Orthorhombic Ta3NbW2Cu2 from first principles

This crystal was built from Ta3NbW2Ru2 (Pmm2; itself made from TaRu by substitution) by replacing Ru by Cu.

Our DFT code relaxed the cell in r2SCAN, with our DFT code's soft PAW datasets, plane waves to 500 eV, Gaussian smearing of 0.1 eV. A copy was also relaxed with PBEsol (our DFT code).

Computing times, on virtual CPUs of a shared AMD EPYC server
Method | k-points | One run
r2SCAN (our DFT code) | 12×6×6 | 2.3 min on 1 CPU
PBEsol (our DFT code) | 12×6×6 | 84 s on 1 CPU
OFR2 (VASP) | 12×6×6 | not given
r2SCAN+rVV10 (VASP) | 12×6×6 | not given
HSE06 (our DFT code) | 10×5×5 | 1.8 min on 6 CPUs
HISS+SOC (our DFT code) | 10×5×5 | 4.8 min on 16 CPUs
One run is the wall time to compute the 8-atom cell from scratch, at fixed geometry with those k-points, plus any analysis of its bands, orbitals and charges, which differs between methods.

The resistivity is only the part that phonons cause in a perfect, ordered crystal, by the Boltzmann equation with harmonic phonons and no thermal expansion. In tests, half of 74 compounds measured 1.1 to 2 times r2SCAN's value, or 1.2 to 2.1 times PBEsol's, in part from their defects. A quarter measured more, carbides often several times as much, and a few about a third less than was computed. Spin-orbit coupling is left out, and can matter with Ta or W: in tests with Ta, W, Re, Ir and Pt, leaving it out put the resistivity 4 to 36% low. The mean over directions is the inverse of the mean conductivity, and is near a polycrystal's value.

The crystal is orthorhombic (Pmm2). Its primitive cell in fractional coordinates:
a, b, c = 3.253, 6.511, 6.021 Å; α, β, γ = 90°, 90°, 90°
Nb 0.5 0 0.7532
Cu 0 0.745 0.0013
Cu 0 0.255 0.0013
Ta 0.5 0 0.2438
Ta 0.5 0.5 0.249
Ta 0.5 0.5 0.7521
W 0 0.7505 0.4997
W 0 0.2495 0.4997

At 0 K, r2SCAN finds no imaginary vibration in a supercell of 128 atoms. In r2SCAN it is unstable against its elements.

Property | Method and value
Formation energy (eV/atom) | r2SCAN gives 0.045, PBEsol gives 0.042
Volume per atom (Å³) | r2SCAN gives 15.94, PBEsol gives 15.65
Resistivity from phonons at 300 K (mean over directions), in μΩ cm | r2SCAN gives 35.9, PBEsol gives 30.6
Bulk modulus (GPa) | PBEsol gives 221

It has no band gap in r2SCAN. It has none in HSE06 or HISS+SOC either.